Computed properties of ZrNbW2Ge2 (P4mm)

ZrNbW2Ge2 was modelled from ZrNbV2Ge2 (P4mm) by replacing V by W.

How was it computed?
The geometry is from r2SCAN (our DFT code, 500 eV cutoff) under symmetry constraints. Values from the hybrid HSE06 (our DFT code) follow a separate relaxation.

Computing times, on virtual CPUs of a shared AMD EPYC server
Method | k-points | One run
r2SCAN (our DFT code) | 10×10×5 | 57 s on 1 CPU
r2SCAN (VASP) | 10×10×5 | not given
r2SCAN+SOC (our DFT code) | 10×10×5 | 2.5 min on 8 CPUs
TM (VASP) | 10×10×5 | not given
HSEsol (our DFT code) | 8×8×4 | 53 s on 4 CPUs
HSE06 (our DFT code) | 8×8×4 | 54 s on 4 CPUs
One run is the wall time to compute the 6-atom cell from scratch, at fixed geometry with those k-points, plus any analysis of its bands, orbitals and charges, which differs between methods.

A machine-learned potential finds that this structure, once disturbed, distorts and gains at least 11 meV per atom. The plasma energy is the unscreened one, from the bands' slopes on the Fermi surface, which was sampled on a fine grid of its own, and not on the k-mesh. It is not the plasmon's energy, which is shifted by transitions between bands. Among metals that have been measured, Drude fits to optical data mostly come within 10% of such values for simple and noble metals. They are up to about 40% lower for transition metals and their compounds, and lower still for strongly correlated ones. The mean over directions is a root mean square, and can be far from the value in any one direction: here the values in the basal plane and along c differ by a factor of up to 1.5. Spin-orbit coupling can matter with W: in tests on metals with 5d elements, it lowered the plasma energy by 5% typically and 17% at most. The product ρλ of resistivity and mean free path follows from the Fermi surface alone, which was sampled on a fine grid of its own, and not on the k-mesh. It assumes one mean free path λ for all electrons, and gives neither ρ nor λ by itself. The smaller it is, the less resistivity a thin film's or wire's surfaces add. As a guide to real films it is rough: among metals that have been measured, fits to resistivity against thickness match it for some, and are larger for most, at times tenfold. The mean over directions is a harmonic one, and can be far from the value in any one direction: here the values in the basal plane and along c differ by a factor of up to 2.0. Spin-orbit coupling can matter with W: in tests on W and Pt, it raised ρλ by 10 to 25%. HSE06 tends to make a metal's bands too wide and its moments too large, so a GGA is often nearer to measurement.

Where are the atoms?
Tetragonal, P4mm (No. 99), with a = 3.767 Å, c = 7.215 Å
W 2c (0, 1/2, 0.633)
Ge 1a (0, 0, 0.363), 1b (1/2, 1/2, 0.906)
Zr 1a (0, 0, 0.986)
Nb 1b (1/2, 1/2, 0.286)

What does the calculation predict?
Method | Formation energy (eV/atom) | Volume per atom (Å³) | Drude plasma energy (mean over directions), in eV | Resistivity times mean free path, ρλ (mean over directions), in 10⁻¹⁶ Ω m²
r2SCAN | −0.308 | 17.07 | 4.33 | 12.6
HSE06 | −0.334 | 16.92 | n/a | n/a

It has no band gap in r2SCAN, and the states at the Fermi level are mainly W d and Nb d. It has none in HSEsol or HSE06 either.

What is known of its stability?
At 0 K, PBEsol in our DFT code finds it unstable against strain.